Relaxed structures: TiPt2S2Se4

Biaxial strain was applied to TiPt2S2Se4 in the (0001) plane. Positive strain is tensile. Indices refer to the conventional cell of the ordered crystal (P-3m1). The atoms and the rest of the lattice relaxed, so that the only stress is the imposed one.

TiPt2S2Se4 (P-3m1), relaxed in rev-vdW-DF2 (VASP):
{"group": "P-3m1", "cell": {"a": 3.66, "c": 15.981}, "sites": [["Pt", "2c", 0, 0, 0.3365], ["S", "2d", "1/3", "2/3", 0.0826], ["Se", "2d", "1/3", "2/3", 0.4209], ["Se", "2d", "1/3", "2/3", 0.7491], ["Ti", "1a", 0, 0, 0]]}

TiPt2S2Se4 (P-3m1), relaxed in vdW-DF-cx (SIESTA):
{"group": "P-3m1", "cell": {"a": 3.633, "c": 16.296}, "sites": [["Pt", "2c", 0, 0, 0.3339], ["S", "2d", "1/3", "2/3", 0.082], ["Se", "2d", "1/3", "2/3", 0.4195], ["Se", "2d", "1/3", "2/3", 0.7526], ["Ti", "1a", 0, 0, 0]]}

TiPt2S2Se4 (P-3m1), -2% biaxial strain in the (0001) plane, relaxed in r2SCAN+D3(BJ) (VASP):
{"group": "P-3m1", "cell": {"a": 3.557, "c": 17.018}, "sites": [["Pt", "2c", 0, 0, 0.3313], ["S", "2d", "1/3", "2/3", 0.0791], ["Se", "2d", "1/3", "2/3", 0.4131], ["Se", "2d", "1/3", "2/3", 0.7508], ["Ti", "1a", 0, 0, 0]]}

TiPt2S2Se4 (P-3m1), -2% biaxial strain in the (0001) plane, relaxed in rev-vdW-DF2 (VASP):
{"group": "P-3m1", "cell": {"a": 3.586, "c": 16.49}, "sites": [["Pt", "2c", 0, 0, 0.3338], ["S", "2d", "1/3", "2/3", 0.082], ["Se", "2d", "1/3", "2/3", 0.4186], ["Se", "2d", "1/3", "2/3", 0.7516], ["Ti", "1a", 0, 0, 0]]}

TiPt2S2Se4 (P-3m1), -2% biaxial strain in the (0001) plane, relaxed in vdW-DF-cx (SIESTA):
{"group": "P-3m1", "cell": {"a": 3.56, "c": 16.774}, "sites": [["Pt", "2c", 0, 0, 0.3313], ["S", "2d", "1/3", "2/3", 0.0815], ["Se", "2d", "1/3", "2/3", 0.4174], ["Se", "2d", "1/3", "2/3", 0.7551], ["Ti", "1a", 0, 0, 0]]}

TiPt2S2Se4 (P-3m1), -1% biaxial strain in the (0001) plane, relaxed in r2SCAN+D3(BJ) (VASP):
{"group": "P-3m1", "cell": {"a": 3.593, "c": 16.731}, "sites": [["Pt", "2c", 0, 0, 0.3328], ["S", "2d", "1/3", "2/3", 0.0796], ["Se", "2d", "1/3", "2/3", 0.4146], ["Se", "2d", "1/3", "2/3", 0.7494], ["Ti", "1a", 0, 0, 0]]}

TiPt2S2Se4 (P-3m1), -1% biaxial strain in the (0001) plane, relaxed in rev-vdW-DF2 (VASP):
{"group": "P-3m1", "cell": {"a": 3.623, "c": 16.215}, "sites": [["Pt", "2c", 0, 0, 0.3354], ["S", "2d", "1/3", "2/3", 0.0824], ["Se", "2d", "1/3", "2/3", 0.4201], ["Se", "2d", "1/3", "2/3", 0.7502], ["Ti", "1a", 0, 0, 0]]}

TiPt2S2Se4 (P-3m1), -1% biaxial strain in the (0001) plane, relaxed in vdW-DF-cx (SIESTA):
{"group": "P-3m1", "cell": {"a": 3.597, "c": 16.519}, "sites": [["Pt", "2c", 0, 0, 0.3322], ["S", "2d", "1/3", "2/3", 0.0818], ["Se", "2d", "1/3", "2/3", 0.4182], ["Se", "2d", "1/3", "2/3", 0.7543], ["Ti", "1a", 0, 0, 0]]}

TiPt2S2Se4 (P-3m1), +1% biaxial strain in the (0001) plane, relaxed in r2SCAN+D3(BJ) (VASP):
{"group": "P-3m1", "cell": {"a": 3.666, "c": 16.192}, "sites": [["Pt", "2c", 0, 0, 0.336], ["S", "2d", "1/3", "2/3", 0.0803], ["Se", "2d", "1/3", "2/3", 0.4176], ["Se", "2d", "1/3", "2/3", 0.7465], ["Ti", "1a", 0, 0, 0]]}

TiPt2S2Se4 (P-3m1), +1% biaxial strain in the (0001) plane, relaxed in rev-vdW-DF2 (VASP):
{"group": "P-3m1", "cell": {"a": 3.696, "c": 15.769}, "sites": [["Pt", "2c", 0, 0, 0.3372], ["S", "2d", "1/3", "2/3", 0.0826], ["Se", "2d", "1/3", "2/3", 0.4214], ["Se", "2d", "1/3", "2/3", 0.7482], ["Ti", "1a", 0, 0, 0]]}

TiPt2S2Se4 (P-3m1), +1% biaxial strain in the (0001) plane, relaxed in vdW-DF-cx (SIESTA):
{"group": "P-3m1", "cell": {"a": 3.669, "c": 16.069}, "sites": [["Pt", "2c", 0, 0, 0.3347], ["S", "2d", "1/3", "2/3", 0.082], ["Se", "2d", "1/3", "2/3", 0.4201], ["Se", "2d", "1/3", "2/3", 0.7518], ["Ti", "1a", 0, 0, 0]]}

TiPt2S2Se4 (P-3m1), +2% biaxial strain in the (0001) plane, relaxed in r2SCAN+D3(BJ) (VASP):
{"group": "P-3m1", "cell": {"a": 3.702, "c": 15.951}, "sites": [["Pt", "2c", 0, 0, 0.3374], ["S", "2d", "1/3", "2/3", 0.0804], ["Se", "2d", "1/3", "2/3", 0.4189], ["Se", "2d", "1/3", "2/3", 0.7452], ["Ti", "1a", 0, 0, 0]]}

TiPt2S2Se4 (P-3m1), +2% biaxial strain in the (0001) plane, relaxed in rev-vdW-DF2 (VASP):
{"group": "P-3m1", "cell": {"a": 3.733, "c": 15.559}, "sites": [["Pt", "2c", 0, 0, 0.338], ["S", "2d", "1/3", "2/3", 0.0826], ["Se", "2d", "1/3", "2/3", 0.422], ["Se", "2d", "1/3", "2/3", 0.7472], ["Ti", "1a", 0, 0, 0]]}

TiPt2S2Se4 (P-3m1), +2% biaxial strain in the (0001) plane, relaxed in vdW-DF-cx (SIESTA):
{"group": "P-3m1", "cell": {"a": 3.706, "c": 15.842}, "sites": [["Pt", "2c", 0, 0, 0.3356], ["S", "2d", "1/3", "2/3", 0.0821], ["Se", "2d", "1/3", "2/3", 0.4209], ["Se", "2d", "1/3", "2/3", 0.7508], ["Ti", "1a", 0, 0, 0]]}

TiPt2S2Se4 (P-3m1), +2% biaxial strain in the (0001) plane, other dimensions held, relaxed in r2SCAN+D3(BJ) (VASP):
{"group": "P-3m1", "cell": {"a": 3.702, "c": 16.454}, "sites": [["Pt", "2c", 0, 0, 0.3363], ["S", "2d", "1/3", "2/3", 0.0782], ["Se", "2d", "1/3", "2/3", 0.4158], ["Se", "2d", "1/3", "2/3", 0.744], ["Ti", "1a", 0, 0, 0]]}

TiPt2S2Se4 (P-3m1), +2% biaxial strain in the (0001) plane, other dimensions held, relaxed in rev-vdW-DF2 (VASP):
{"group": "P-3m1", "cell": {"a": 3.733, "c": 15.979}, "sites": [["Pt", "2c", 0, 0, 0.3381], ["S", "2d", "1/3", "2/3", 0.0806], ["Se", "2d", "1/3", "2/3", 0.4203], ["Se", "2d", "1/3", "2/3", 0.7452], ["Ti", "1a", 0, 0, 0]]}

TiPt2S2Se4 (P-3m1), +2% biaxial strain in the (0001) plane, other dimensions held, relaxed in vdW-DF-cx (SIESTA):
{"group": "P-3m1", "cell": {"a": 3.706, "c": 16.296}, "sites": [["Pt", "2c", 0, 0, 0.3356], ["S", "2d", "1/3", "2/3", 0.0801], ["Se", "2d", "1/3", "2/3", 0.419], ["Se", "2d", "1/3", "2/3", 0.7486], ["Ti", "1a", 0, 0, 0]]}
